Relaxed structures: La2Au4AgGa3

In La2Au4AgGa3, one Au atom in 12 (site 2 of 3) was replaced by Li, Co or In. All runs used one cell of 30 atoms, in which the atoms and the lattice relaxed.

La2Au4AgGa3 (C222), relaxed in r2SCAN+rVV10:
{"group": "C222", "cell": {"a": 6.339, "b": 6.346, "c": 10.444}, "sites": [["Ag", "2a", 0, 0, 0], ["Au", "2c", 0, 0.5, 0.5], ["Au", "2d", 0, 0, 0.5], ["Au", "4k", 0.25, 0.25, 0.1379], ["Ga", "2b", 0, 0.5, 0], ["Ga", "4k", 0.25, 0.25, 0.3753], ["La", "4k", 0.25, 0.25, 0.7501]]}

La2Au4AgGa3 (C222), relaxed in HSE06:
{"group": "C222", "cell": {"a": 6.392, "b": 6.395, "c": 10.509}, "sites": [["Ag", "2a", 0, 0, 0], ["Au", "2c", 0, 0.5, 0.5], ["Au", "2d", 0, 0, 0.5], ["Au", "4k", 0.25, 0.25, 0.862], ["Ga", "2b", 0, 0.5, 0], ["Ga", "4k", 0.25, 0.25, 0.6247], ["La", "4k", 0.25, 0.25, 0.25]]}

La2Au4AgGa3 (C222), relaxed in HISS:
{"group": "C222", "cell": {"a": 6.386, "b": 6.388, "c": 10.481}, "sites": [["Ag", "2a", 0, 0, 0], ["Au", "2c", 0, 0.5, 0.5], ["Au", "2d", 0, 0, 0.5], ["Au", "4k", 0.25, 0.25, 0.8622], ["Ga", "2b", 0, 0.5, 0], ["Ga", "4k", 0.25, 0.25, 0.6247], ["La", "4k", 0.25, 0.25, 0.2501]]}

Li substituting for Au (site 2 of 3) in La2Au4AgGa3 (C222), 1 in 12, relaxed in r2SCAN (doubtful: the cells may differ in a second way, such as a distortion that only some of them made, so their differences needn't come from the stated change):
{"group": "C222", "cell": {"a": 6.339, "b": 19.022, "c": 10.574}, "sites": [["Ag", "2a", 0, 0, 0], ["Ag", "4g", 0, 0.3208, 0], ["Au", "2c", 0, 0.5, 0.5], ["Au", "4h", 0, 0.1522, 0.5], ["Au", "4h", 0, 0.3396, 0.5], ["Au", "4k", 0.25, 0.25, 0.8387], ["Au", "8l", 0.2445, 0.4122, 0.1285], ["Ga", "2b", 0, 0.5, 0], ["Ga", "4g", 0, 0.1731, 0], ["Ga", "4k", 0.25, 0.25, 0.6032], ["Ga", "8l", 0.2454, 0.421, 0.3649], ["La", "4k", 0.25, 0.25, 0.2645], ["La", "8l", 0.2499, 0.4149, 0.7572], ["Li", "2d", 0, 0, 0.5]]}

Li substituting for Au (site 2 of 3) in La2Au4AgGa3 (C222), 1 in 12, relaxed in PBEsol (doubtful: the cells may differ in a second way, such as a distortion that only some of them made, so their differences needn't come from the stated change):
{"group": "C222", "cell": {"a": 6.214, "b": 18.86, "c": 10.568}, "sites": [["Ag", "2a", 0, 0, 0], ["Ag", "4g", 0, 0.3177, 0], ["Au", "2c", 0, 0.5, 0.5], ["Au", "4h", 0, 0.1512, 0.5], ["Au", "4h", 0, 0.3431, 0.5], ["Au", "4k", 0.25, 0.25, 0.8327], ["Au", "8l", 0.2427, 0.4109, 0.1273], ["Ga", "2b", 0, 0.5, 0], ["Ga", "4g", 0, 0.1743, 0], ["Ga", "4k", 0.25, 0.25, 0.5983], ["Ga", "8l", 0.2488, 0.4229, 0.3617], ["La", "4k", 0.25, 0.25, 0.2674], ["La", "8l", 0.2494, 0.0858, 0.7608], ["Li", "2d", 0, 0, 0.5]]}

Li substituting for Au (site 2 of 3) in La2Au4AgGa3 (C222), 1 in 12, relaxed in r2SCAN+rVV10 (doubtful: the cells may differ in a second way, such as a distortion that only some of them made, so their differences needn't come from the stated change):
{"group": "C222", "cell": {"a": 6.292, "b": 18.93, "c": 10.541}, "sites": [["Ag", "2a", 0, 0, 0], ["Ag", "4g", 0, 0.3199, 0], ["Au", "2c", 0, 0.5, 0.5], ["Au", "4h", 0, 0.1521, 0.5], ["Au", "4h", 0, 0.3408, 0.5], ["Au", "4k", 0.25, 0.25, 0.8371], ["Au", "8l", 0.2439, 0.4118, 0.1279], ["Ga", "2b", 0, 0.5, 0], ["Ga", "4g", 0, 0.1735, 0], ["Ga", "4k", 0.25, 0.25, 0.6017], ["Ga", "8l", 0.2469, 0.4217, 0.364], ["La", "4k", 0.25, 0.25, 0.265], ["La", "8l", 0.2497, 0.0852, 0.7582], ["Li", "2d", 0, 0, 0.5]]}

Li substituting for Au (site 2 of 3) in La2Au4AgGa3 (C222), 1 in 12, relaxed in HSE06 (doubtful: the cells may differ in a second way, such as a distortion that only some of them made, so their differences needn't come from the stated change):
{"group": "C222", "cell": {"a": 6.346, "b": 19.08, "c": 10.607}, "sites": [["Ag", "2a", 0, 0, 0], ["Ag", "4g", 0, 0.3198, 0], ["Au", "2c", 0, 0.5, 0.5], ["Au", "4h", 0, 0.1523, 0.5], ["Au", "4h", 0, 0.3409, 0.5], ["Au", "4k", 0.25, 0.25, 0.8368], ["Au", "8l", 0.2435, 0.412, 0.128], ["Ga", "2b", 0, 0.5, 0], ["Ga", "4g", 0, 0.1733, 0], ["Ga", "4k", 0.25, 0.25, 0.6015], ["Ga", "8l", 0.2464, 0.4213, 0.3641], ["La", "4k", 0.25, 0.25, 0.2659], ["La", "8l", 0.2497, 0.4146, 0.7576], ["Li", "2d", 0, 0, 0.5]]}

Li substituting for Au (site 2 of 3) in La2Au4AgGa3 (C222), 1 in 12, relaxed in HISS (doubtful: the cells may differ in a second way, such as a distortion that only some of them made, so their differences needn't come from the stated change):
{"group": "C222", "cell": {"a": 6.353, "b": 19.1, "c": 10.546}, "sites": [["Ag", "2a", 0, 0, 0], ["Ag", "4g", 0, 0.3204, 0], ["Au", "2c", 0, 0.5, 0.5], ["Au", "4h", 0, 0.1525, 0.5], ["Au", "4h", 0, 0.3403, 0.5], ["Au", "4k", 0.25, 0.25, 0.838], ["Au", "8l", 0.2441, 0.4123, 0.1277], ["Ga", "2b", 0, 0.5, 0], ["Ga", "4g", 0, 0.1732, 0], ["Ga", "4k", 0.25, 0.25, 0.6021], ["Ga", "8l", 0.245, 0.4208, 0.3647], ["La", "4k", 0.25, 0.25, 0.2645], ["La", "8l", 0.2495, 0.4149, 0.7574], ["Li", "2d", 0, 0, 0.5]]}

Co substituting for Au (site 2 of 3) in La2Au4AgGa3 (C222), 1 in 12, spin-polarized, relaxed in r2SCAN (doubtful: the cells may differ in a second way, such as a distortion that only some of them made, so their differences needn't come from the stated change):
{"group": "C222", "cell": {"a": 6.243, "b": 19.311, "c": 10.461}, "sites": [["Ag", "2a", 0, 0, 0], ["Ag", "4g", 0, 0.3186, 0], ["Au", "2c", 0, 0.5, 0.5], ["Au", "4h", 0, 0.1537, 0.5], ["Au", "4h", 0, 0.3458, 0.5], ["Au", "4k", 0.25, 0.25, 0.8319], ["Au", "8l", 0.2442, 0.411, 0.1286], ["Co", "2d", 0, 0, 0.5], ["Ga", "2b", 0, 0.5, 0], ["Ga", "4g", 0, 0.1744, 0], ["Ga", "4k", 0.25, 0.25, 0.5954], ["Ga", "8l", 0.2338, 0.0712, 0.367], ["La", "4k", 0.25, 0.25, 0.2672], ["La", "8l", 0.2485, 0.4157, 0.7566]]}

Co substituting for Au (site 2 of 3) in La2Au4AgGa3 (C222), 1 in 12, spin-polarized, relaxed in PBEsol (doubtful: the cells may differ in a second way, such as a distortion that only some of them made, so their differences needn't come from the stated change):
{"group": "C222", "cell": {"a": 6.097, "b": 19.126, "c": 10.478}, "sites": [["Ag", "2a", 0, 0, 0], ["Ag", "4g", 0, 0.3165, 0], ["Au", "2c", 0, 0.5, 0.5], ["Au", "4h", 0, 0.1509, 0.5], ["Au", "4h", 0, 0.3486, 0.5], ["Au", "4k", 0.25, 0.25, 0.827], ["Au", "8l", 0.2437, 0.4099, 0.129], ["Co", "2d", 0, 0, 0.5], ["Ga", "2b", 0, 0.5, 0], ["Ga", "4g", 0, 0.1752, 0], ["Ga", "4k", 0.25, 0.25, 0.5909], ["Ga", "8l", 0.2304, 0.0686, 0.3642], ["La", "4k", 0.25, 0.25, 0.2693], ["La", "8l", 0.2469, 0.4147, 0.7609]]}

Co substituting for Au (site 2 of 3) in La2Au4AgGa3 (C222), 1 in 12, spin-polarized, relaxed in r2SCAN+rVV10 (doubtful: the cells may differ in a second way, such as a distortion that only some of them made, so their differences needn't come from the stated change):
{"group": "C222", "cell": {"a": 6.202, "b": 19.211, "c": 10.427}, "sites": [["Ag", "2a", 0, 0, 0], ["Ag", "4g", 0, 0.3179, 0], ["Au", "2c", 0, 0.5, 0.5], ["Au", "4h", 0, 0.1531, 0.5], ["Au", "4h", 0, 0.3464, 0.5], ["Au", "4k", 0.25, 0.25, 0.8307], ["Au", "8l", 0.2443, 0.4106, 0.1282], ["Co", "2d", 0, 0, 0.5], ["Ga", "2b", 0, 0.5, 0], ["Ga", "4g", 0, 0.1746, 0], ["Ga", "4k", 0.25, 0.25, 0.594], ["Ga", "8l", 0.2337, 0.0708, 0.3661], ["La", "4k", 0.25, 0.25, 0.2675], ["La", "8l", 0.2482, 0.4156, 0.7574]]}

In substituting for Au (site 2 of 3) in La2Au4AgGa3 (C222), 1 in 12, relaxed in r2SCAN (doubtful: the cells may differ in a second way, such as a distortion that only some of them made, so their differences needn't come from the stated change):
{"group": "C222", "cell": {"a": 6.323, "b": 19.293, "c": 10.559}, "sites": [["Ag", "2a", 0, 0, 0], ["Ag", "4g", 0, 0.3185, 0], ["Au", "2c", 0, 0.5, 0.5], ["Au", "4h", 0, 0.1558, 0.5], ["Au", "4h", 0, 0.3404, 0.5], ["Au", "4k", 0.25, 0.25, 0.8373], ["Au", "8l", 0.2433, 0.4114, 0.1222], ["Ga", "2b", 0, 0.5, 0], ["Ga", "4g", 0, 0.174, 0], ["Ga", "4k", 0.25, 0.25, 0.6029], ["Ga", "8l", 0.2354, 0.4174, 0.3575], ["In", "2d", 0, 0, 0.5], ["La", "4k", 0.25, 0.25, 0.2656], ["La", "8l", 0.2477, 0.0847, 0.7606]]}

In substituting for Au (site 2 of 3) in La2Au4AgGa3 (C222), 1 in 12, relaxed in PBEsol (doubtful: the cells may differ in a second way, such as a distortion that only some of them made, so their differences needn't come from the stated change):
{"group": "C222", "cell": {"a": 6.211, "b": 19.128, "c": 10.544}, "sites": [["Ag", "2a", 0, 0, 0], ["Ag", "4g", 0, 0.3162, 0], ["Au", "2c", 0, 0.5, 0.5], ["Au", "4h", 0, 0.1545, 0.5], ["Au", "4h", 0, 0.3425, 0.5], ["Au", "4k", 0.25, 0.25, 0.8325], ["Au", "8l", 0.242, 0.4105, 0.1211], ["Ga", "2b", 0, 0.5, 0], ["Ga", "4g", 0, 0.1753, 0], ["Ga", "4k", 0.25, 0.25, 0.5993], ["Ga", "8l", 0.2361, 0.4181, 0.3548], ["In", "2d", 0, 0, 0.5], ["La", "4k", 0.25, 0.25, 0.2672], ["La", "8l", 0.2468, 0.0852, 0.7638]]}

In substituting for Au (site 2 of 3) in La2Au4AgGa3 (C222), 1 in 12, relaxed in r2SCAN+rVV10 (doubtful: the cells may differ in a second way, such as a distortion that only some of them made, so their differences needn't come from the stated change):
{"group": "C222", "cell": {"a": 6.278, "b": 19.184, "c": 10.534}, "sites": [["Ag", "2a", 0, 0, 0], ["Ag", "4g", 0, 0.3179, 0], ["Au", "2c", 0, 0.5, 0.5], ["Au", "4h", 0, 0.1555, 0.5], ["Au", "4h", 0, 0.3411, 0.5], ["Au", "4k", 0.25, 0.25, 0.8361], ["Au", "8l", 0.2428, 0.4112, 0.1219], ["Ga", "2b", 0, 0.5, 0], ["Ga", "4g", 0, 0.1743, 0], ["Ga", "4k", 0.25, 0.25, 0.6021], ["Ga", "8l", 0.2361, 0.4177, 0.3567], ["In", "2d", 0, 0, 0.5], ["La", "4k", 0.25, 0.25, 0.2657], ["La", "8l", 0.2474, 0.0848, 0.7613]]}

In substituting for Au (site 2 of 3) in La2Au4AgGa3 (C222), 1 in 12, relaxed in HSE06 (doubtful: the cells may differ in a second way, such as a distortion that only some of them made, so their differences needn't come from the stated change):
{"group": "C222", "cell": {"a": 6.324, "b": 19.354, "c": 10.595}, "sites": [["Ag", "2a", 0, 0, 0], ["Ag", "4g", 0, 0.3173, 0], ["Au", "2c", 0, 0.5, 0.5], ["Au", "4h", 0, 0.1554, 0.5], ["Au", "4h", 0, 0.3417, 0.5], ["Au", "4k", 0.25, 0.25, 0.8351], ["Au", "8l", 0.242, 0.4112, 0.1212], ["Ga", "2b", 0, 0.5, 0], ["Ga", "4g", 0, 0.1741, 0], ["Ga", "4k", 0.25, 0.25, 0.6011], ["Ga", "8l", 0.236, 0.4176, 0.3559], ["In", "2d", 0, 0, 0.5], ["La", "4k", 0.25, 0.25, 0.2672], ["La", "8l", 0.2475, 0.0848, 0.7609]]}

In substituting for Au (site 2 of 3) in La2Au4AgGa3 (C222), 1 in 12, relaxed in HISS (doubtful: the cells may differ in a second way, such as a distortion that only some of them made, so their differences needn't come from the stated change):
{"group": "C222", "cell": {"a": 6.321, "b": 19.32, "c": 10.564}, "sites": [["Ag", "2a", 0, 0, 0], ["Ag", "4g", 0, 0.3173, 0], ["Au", "2c", 0, 0.5, 0.5], ["Au", "4h", 0, 0.1555, 0.5], ["Au", "4h", 0, 0.3419, 0.5], ["Au", "4k", 0.25, 0.25, 0.8352], ["Au", "8l", 0.242, 0.4113, 0.1212], ["Ga", "2b", 0, 0.5, 0], ["Ga", "4g", 0, 0.1739, 0], ["Ga", "4k", 0.25, 0.25, 0.6011], ["Ga", "8l", 0.2368, 0.4177, 0.3562], ["In", "2d", 0, 0, 0.5], ["La", "4k", 0.25, 0.25, 0.2669], ["La", "8l", 0.2479, 0.0846, 0.7603]]}
